Relaxed structures: Ga2TeS

One point defect at a time was put into strained Ga2TeS: Ga-on-S antisite; Te-on-S antisite; Ga interstitial. The perfect cell has 32 atoms. Its lattice was held, and the atoms relaxed.

Ga2TeS (P-6m2), under +1.5% of biaxial strain in the (0001) plane (on the ordered crystal's own axes), relaxed in PBE+D3(BJ) (GPAW):
{"group": "P-6m2", "cell": {"a": 3.907, "c": 15.836}, "sites": [["Ga", "2g", 0, 0, 0.078], ["Ga", "2h", "1/3", "2/3", 0.423], ["S", "2h", "1/3", "2/3", 0.1373], ["Te", "2g", 0, 0, 0.3374]]}

A neutral Ga-on-S antisite in Ga2TeS (P-6m2), under +1.5% of biaxial strain in the (0001) plane (on the ordered crystal's own axes), 32-atom cell, spin-polarized, relaxed in PBE+D3(BJ) (GPAW):
{"group": "P3m1", "cell": {"a": 7.814, "c": 15.836}, "sites": [["Ga", "1a", 0, 0, 0.1453], ["Ga", "1a", 0, 0, 0.4226], ["Ga", "1a", 0, 0, 0.5762], ["Ga", "1b", "1/3", "2/3", 0.079], ["Ga", "1b", "1/3", "2/3", 0.9229], ["Ga", "3d", 0.0003, 0.5001, 0.4183], ["Ga", "3d", 0.334, 0.167, 0.9265], ["Ga", "3d", 0.3433, 0.1716, 0.0844], ["Ga", "3d", 0.501, 0.002, 0.5729], ["S", "1a", 0, 0, 0.8651], ["S", "3d", 0.0001, 0.5001, 0.1411], ["S", "3d", 0.0018, 0.5009, 0.8639], ["Te", "1b", "1/3", "2/3", 0.333], ["Te", "1b", "1/3", "2/3", 0.6572], ["Te", "3d", 0.3289, 0.1645, 0.3324], ["Te", "3d", 0.3349, 0.1675, 0.6601]]}

A neutral Te-on-S antisite in Ga2TeS (P-6m2), under +1.5% of biaxial strain in the (0001) plane (on the ordered crystal's own axes), 32-atom cell, relaxed in PBE+D3(BJ) (GPAW):
{"group": "P3m1", "cell": {"a": 7.814, "c": 15.836}, "sites": [["Ga", "1a", 0, 0, 0.4243], ["Ga", "1a", 0, 0, 0.5779], ["Ga", "1b", "1/3", "2/3", 0.0745], ["Ga", "1b", "1/3", "2/3", 0.9184], ["Ga", "3d", 0.0024, 0.5012, 0.5794], ["Ga", "3d", 0.0039, 0.5019, 0.4258], ["Ga", "3d", 0.3368, 0.1684, 0.9185], ["Ga", "3d", 0.3478, 0.1739, 0.0735], ["S", "1a", 0, 0, 0.8628], ["S", "3d", 0.0016, 0.5008, 0.8586], ["S", "3d", 0.5007, 0.0014, 0.135], ["Te", "1a", 0, 0, 0.1534], ["Te", "1b", "1/3", "2/3", 0.337], ["Te", "1b", "1/3", "2/3", 0.6661], ["Te", "3d", 0.3329, 0.1665, 0.6636], ["Te", "3d", 0.3365, 0.1682, 0.3408]]}

A neutral Ga interstitial in Ga2TeS (P-6m2), under +1.5% of biaxial strain in the (0001) plane (on the ordered crystal's own axes), 32-atom cell, relaxed in PBE+D3(BJ) (GPAW):
{"group": "P3m1", "cell": {"a": 7.814, "c": 15.836}, "sites": [["Ga", "1a", 0, 0, 0.7693], ["Ga", "1b", "1/3", "2/3", 0.4087], ["Ga", "1b", "1/3", "2/3", 0.5615], ["Ga", "1c", "2/3", "1/3", 0.0818], ["Ga", "1c", "2/3", "1/3", 0.9256], ["Ga", "3d", 0.1678, 0.3357, 0.0842], ["Ga", "3d", 0.1709, 0.3418, 0.929], ["Ga", "3d", 0.3357, 0.1678, 0.4197], ["Ga", "3d", 0.3383, 0.1691, 0.5737], ["S", "1b", "1/3", "2/3", 0.1438], ["S", "1b", "1/3", "2/3", 0.8639], ["S", "3d", 0.3284, 0.1642, 0.8686], ["S", "3d", 0.3334, 0.1667, 0.1406], ["Te", "1c", "2/3", "1/3", 0.3328], ["Te", "1c", "2/3", "1/3", 0.6639], ["Te", "3d", 0.1631, 0.3261, 0.3319], ["Te", "3d", 0.1716, 0.3433, 0.6562]]}
